Relaxed structures: AuZn2Ga

In AuZn2Ga, every Au atom was replaced by Cu, Cd or Pt. Each began in the structure of AuZn2Ga, and the atoms and the lattice relaxed within its symmetry.

AuZn2Ga (P4/mmm), relaxed in WC (GPAW):
{"group": "P4/mmm", "cell": {"a": 3.487, "c": 5.2}, "sites": [["Au", "1a", 0, 0, 0], ["Ga", "1b", 0, 0, 0.5], ["Zn", "2h", 0.5, 0.5, 0.2505]]}

AuZn2Ga (P4/mmm), relaxed in vdW-DF3-opt1 (Quantum ESPRESSO):
{"group": "P4/mmm", "cell": {"a": 3.496, "c": 5.178}, "sites": [["Au", "1a", 0, 0, 0], ["Ga", "1b", 0, 0, 0.5], ["Zn", "2h", 0.5, 0.5, 0.2506]]}

AuZn2Ga (P4/mmm), relaxed in HSE06 (our DFT code):
{"group": "P4/mmm", "cell": {"a": 3.501, "c": 5.293}, "sites": [["Au", "1a", 0, 0, 0], ["Ga", "1b", 0, 0, 0.5], ["Zn", "2h", 0.5, 0.5, 0.2504]]}

AuZn2Ga (P4/mmm), relaxed in HISS (our DFT code):
{"group": "P4/mmm", "cell": {"a": 3.483, "c": 5.273}, "sites": [["Au", "1a", 0, 0, 0], ["Ga", "1b", 0, 0, 0.5], ["Zn", "2h", 0.5, 0.5, 0.2508]]}

CuZn2Ga (P4/mmm), relaxed in PBEsol (our DFT code):
{"group": "P4/mmm", "cell": {"a": 3.325, "c": 5.069}, "sites": [["Cu", "1a", 0, 0, 0], ["Ga", "1b", 0, 0, 0.5], ["Zn", "2h", 0.5, 0.5, 0.2417]]}

CuZn2Ga (P4/mmm), relaxed in WC (GPAW):
{"group": "P4/mmm", "cell": {"a": 3.33, "c": 5.105}, "sites": [["Cu", "1a", 0, 0, 0], ["Ga", "1b", 0, 0, 0.5], ["Zn", "2h", 0.5, 0.5, 0.2411]]}

CuZn2Ga (P4/mmm), relaxed in vdW-DF3-opt1 (Quantum ESPRESSO):
{"group": "P4/mmm", "cell": {"a": 3.346, "c": 5.037}, "sites": [["Cu", "1a", 0, 0, 0], ["Ga", "1b", 0, 0, 0.5], ["Zn", "2h", 0.5, 0.5, 0.2419]]}

CuZn2Ga (P4/mmm), relaxed in r2SCAN+SOC (our DFT code):
{"group": "P4/mmm", "cell": {"a": 3.345, "c": 5.08}, "sites": [["Cu", "1a", 0, 0, 0], ["Ga", "1b", 0, 0, 0.5], ["Zn", "2h", 0.5, 0.5, 0.242]]}

CuZn2Ga (P4/mmm), relaxed in HSE06 (our DFT code):
{"group": "P4/mmm", "cell": {"a": 3.365, "c": 5.22}, "sites": [["Cu", "1a", 0, 0, 0], ["Ga", "1b", 0, 0, 0.5], ["Zn", "2h", 0.5, 0.5, 0.2417]]}

CuZn2Ga (P4/mmm), relaxed in HISS (our DFT code):
{"group": "P4/mmm", "cell": {"a": 3.346, "c": 5.202}, "sites": [["Cu", "1a", 0, 0, 0], ["Ga", "1b", 0, 0, 0.5], ["Zn", "2h", 0.5, 0.5, 0.2421]]}

CdZn2Ga (P4/mmm), unstable to distortion according to a learned potential, relaxed in PBEsol (our DFT code):
{"group": "P4/mmm", "cell": {"a": 3.573, "c": 5.338}, "sites": [["Cd", "1a", 0, 0, 0], ["Ga", "1b", 0, 0, 0.5], ["Zn", "2h", 0.5, 0.5, 0.2593]]}

CdZn2Ga (P4/mmm), unstable to distortion according to a learned potential, relaxed in WC (GPAW):
{"group": "P4/mmm", "cell": {"a": 3.645, "c": 5.198}, "sites": [["Cd", "1a", 0, 0, 0], ["Ga", "1b", 0, 0, 0.5], ["Zn", "2h", 0.5, 0.5, 0.2564]]}

CdZn2Ga (P4/mmm), unstable to distortion according to a learned potential, relaxed in vdW-DF3-opt1 (Quantum ESPRESSO):
{"group": "P4/mmm", "cell": {"a": 3.666, "c": 5.189}, "sites": [["Cd", "1a", 0, 0, 0], ["Ga", "1b", 0, 0, 0.5], ["Zn", "2h", 0.5, 0.5, 0.2562]]}

CdZn2Ga (P4/mmm), unstable to distortion according to a learned potential, relaxed in r2SCAN+SOC (our DFT code):
{"group": "P4/mmm", "cell": {"a": 3.698, "c": 5.18}, "sites": [["Cd", "1a", 0, 0, 0], ["Ga", "1b", 0, 0, 0.5], ["Zn", "2h", 0.5, 0.5, 0.2567]]}

CdZn2Ga (P4/mmm), unstable to distortion according to a learned potential, relaxed in HSE06 (our DFT code):
{"group": "P4/mmm", "cell": {"a": 3.718, "c": 5.283}, "sites": [["Cd", "1a", 0, 0, 0], ["Ga", "1b", 0, 0, 0.5], ["Zn", "2h", 0.5, 0.5, 0.2565]]}

CdZn2Ga (P4/mmm), unstable to distortion according to a learned potential, relaxed in HISS (our DFT code):
{"group": "P4/mmm", "cell": {"a": 3.698, "c": 5.257}, "sites": [["Cd", "1a", 0, 0, 0], ["Ga", "1b", 0, 0, 0.5], ["Zn", "2h", 0.5, 0.5, 0.2566]]}

PtZn2Ga (P4/mmm), relaxed in PBEsol (our DFT code):
{"group": "P4/mmm", "cell": {"a": 3.374, "c": 5.131}, "sites": [["Ga", "1b", 0, 0, 0.5], ["Pt", "1a", 0, 0, 0], ["Zn", "2h", 0.5, 0.5, 0.2442]]}

PtZn2Ga (P4/mmm), relaxed in WC (GPAW):
{"group": "P4/mmm", "cell": {"a": 3.383, "c": 5.147}, "sites": [["Ga", "1b", 0, 0, 0.5], ["Pt", "1a", 0, 0, 0], ["Zn", "2h", 0.5, 0.5, 0.2437]]}

PtZn2Ga (P4/mmm), relaxed in vdW-DF3-opt1 (Quantum ESPRESSO):
{"group": "P4/mmm", "cell": {"a": 3.392, "c": 5.119}, "sites": [["Ga", "1b", 0, 0, 0.5], ["Pt", "1a", 0, 0, 0], ["Zn", "2h", 0.5, 0.5, 0.2446]]}

PtZn2Ga (P4/mmm), relaxed in r2SCAN+SOC (our DFT code):
{"group": "P4/mmm", "cell": {"a": 3.404, "c": 5.119}, "sites": [["Ga", "1b", 0, 0, 0.5], ["Pt", "1a", 0, 0, 0], ["Zn", "2h", 0.5, 0.5, 0.2441]]}

PtZn2Ga (P4/mmm), relaxed in HSE06 (our DFT code):
{"group": "P4/mmm", "cell": {"a": 3.411, "c": 5.188}, "sites": [["Ga", "1b", 0, 0, 0.5], ["Pt", "1a", 0, 0, 0], ["Zn", "2h", 0.5, 0.5, 0.2435]]}

PtZn2Ga (P4/mmm), relaxed in HISS (our DFT code):
{"group": "P4/mmm", "cell": {"a": 3.393, "c": 5.168}, "sites": [["Ga", "1b", 0, 0, 0.5], ["Pt", "1a", 0, 0, 0], ["Zn", "2h", 0.5, 0.5, 0.2439]]}

CdZn2Ga (P4/mmm), held on the lattice of AuZn2Ga, relaxed in r2SCAN (our DFT code):
{"group": "P4/mmm", "cell": {"a": 3.511, "c": 5.178}, "sites": [["Cd", "1a", 0, 0, 0], ["Ga", "1b", 0, 0, 0.5], ["Zn", "2h", 0.5, 0.5, 0.2593]]}

CdZn2Ga (P4/mmm), held on the lattice of AuZn2Ga, relaxed in PBEsol (our DFT code):
{"group": "P4/mmm", "cell": {"a": 3.474, "c": 5.179}, "sites": [["Cd", "1a", 0, 0, 0], ["Ga", "1b", 0, 0, 0.5], ["Zn", "2h", 0.5, 0.5, 0.259]]}

CdZn2Ga (P4/mmm), held on the lattice of AuZn2Ga, relaxed in WC (GPAW):
{"group": "P4/mmm", "cell": {"a": 3.487, "c": 5.199}, "sites": [["Cd", "1a", 0, 0, 0], ["Ga", "1b", 0, 0, 0.5], ["Zn", "2h", 0.5, 0.5, 0.2586]]}

CdZn2Ga (P4/mmm), held on the lattice of AuZn2Ga, relaxed in vdW-DF3-opt1 (Quantum ESPRESSO):
{"group": "P4/mmm", "cell": {"a": 3.496, "c": 5.178}, "sites": [["Cd", "1a", 0, 0, 0], ["Ga", "1b", 0, 0, 0.5], ["Zn", "2h", 0.5, 0.5, 0.259]]}

CdZn2Ga (P4/mmm), held on the lattice of AuZn2Ga, relaxed in r2SCAN+SOC (our DFT code):
{"group": "P4/mmm", "cell": {"a": 3.508, "c": 5.163}, "sites": [["Cd", "1a", 0, 0, 0], ["Ga", "1b", 0, 0, 0.5], ["Zn", "2h", 0.5, 0.5, 0.2591]]}

CdZn2Ga (P4/mmm), held on the lattice of AuZn2Ga, relaxed in HSE06 (our DFT code):
{"group": "P4/mmm", "cell": {"a": 3.501, "c": 5.293}, "sites": [["Cd", "1a", 0, 0, 0], ["Ga", "1b", 0, 0, 0.5], ["Zn", "2h", 0.5, 0.5, 0.2595]]}

CdZn2Ga (P4/mmm), held on the lattice of AuZn2Ga, relaxed in HISS (our DFT code):
{"group": "P4/mmm", "cell": {"a": 3.483, "c": 5.272}, "sites": [["Cd", "1a", 0, 0, 0], ["Ga", "1b", 0, 0, 0.5], ["Zn", "2h", 0.5, 0.5, 0.26]]}
